Relaxed structures: In8Sb7As

In In8Sb7As, a fraction x of the In atoms was replaced by Al. Every composition used one cell of 16 atoms with 8 of these sites, and the atoms and the lattice relaxed.

In8Sb7As (Fmm2), relaxed in PBEsol+D3 (SIESTA):
{"group": "Fmm2", "cell": {"a": 9.133, "b": 18.262, "c": 12.905}, "sites": [["As", "4a", 0, 0, 0.3749], ["In", "8b", 0.25, 0.25, 0.0021], ["In", "8c", 0, 0.1177, 0.2532], ["In", "8c", 0, 0.1265, 0.7508], ["In", "8d", 0.2394, 0, 0.4938], ["Sb", "4a", 0, 0, 0.8754], ["Sb", "8c", 0, 0.2463, 0.3749], ["Sb", "16e", 0.2498, 0.123, 0.125]]}
